Relaxed structures: ZnCdO2

The outermost plane of Cd on both faces of a (110) film of ZnCdO2 was replaced by Ca, Mn or Sr. The film has 16 atoms in its cell. They relaxed, at the in-plane lattice that an earlier step gave it.

A (110) film of ZnCdO2, about 9 Å thick ({100} on the underlying cubic axes), relaxed in PBE:
16
Lattice="4.5858 0 0 0 4.6037 0 0 0 19.8846" pbc="T T F"
Cd 2.293 0 6.414
O 2.293 2.302 6.414
O 0 0 6.735
Zn 0 2.302 6.774
Zn 0 0 8.815
O 2.293 0 8.783
Cd 2.293 2.302 8.789
O 0 2.302 8.867
O 0 0 11.018
Cd 2.293 0 11.095
Zn 0 2.302 11.069
O 2.293 2.302 11.102
Zn 0 0 13.111
O 0 2.302 13.15
O 2.293 0 13.47
Cd 2.293 2.302 13.47

A (110) film of ZnCdO2, about 9 Å thick ({100} on the underlying cubic axes), with Ca for the outermost Cd, relaxed in PBE:
16
Lattice="4.5858 0 0 0 4.6037 0 0 0 20.1063" pbc="T T F"
Ca 2.293 0 6.55
O 2.293 2.302 6.53
O 0 0 6.861
Zn 0 2.302 6.917
Zn 0 0 8.925
O 2.293 0 8.884
Cd 2.293 2.302 8.912
O 0 2.302 8.996
O 0 0 11.11
Cd 2.293 0 11.194
Zn 0 2.302 11.181
O 2.293 2.302 11.222
Zn 0 0 13.189
O 0 2.302 13.246
O 2.293 0 13.576
Ca 2.293 2.302 13.557

A (110) film of ZnCdO2, about 9 Å thick ({100} on the underlying cubic axes), with Mn for the outermost Cd, spin-polarized, relaxed in PBE:
16
Lattice="4.5858 0 0 0 4.6037 0 0 0 20.1063" pbc="T T F"
O 2.293 2.302 6.605
Mn 2.293 0 6.743
O 0 0 6.855
Zn 0 2.302 6.87
O 2.293 0 8.828
Zn 0 0 8.93
Cd 2.293 2.302 8.928
O 0 2.302 9.018
O 0 0 11.088
Cd 2.293 0 11.178
Zn 0 2.302 11.176
O 2.293 2.302 11.279
Zn 0 0 13.236
O 0 2.302 13.252
Mn 2.293 2.302 13.363
O 2.293 0 13.502

A (110) film of ZnCdO2, about 9 Å thick ({100} on the underlying cubic axes), with Sr for the outermost Cd, relaxed in PBE:
16
Lattice="4.5858 0 0 0 4.6037 0 0 0 20.1063" pbc="T T F"
Sr 2.293 0 6.214
O 2.293 2.302 6.54
O 0 0 6.858
Zn 0 2.302 6.975
Zn 0 0 8.912
O 2.293 0 8.866
Cd 2.293 2.302 8.924
O 0 2.302 9.003
O 0 0 11.103
Cd 2.293 0 11.182
Zn 0 2.302 11.194
O 2.293 2.302 11.24
Zn 0 0 13.131
O 0 2.302 13.248
O 2.293 0 13.566
Sr 2.293 2.302 13.892
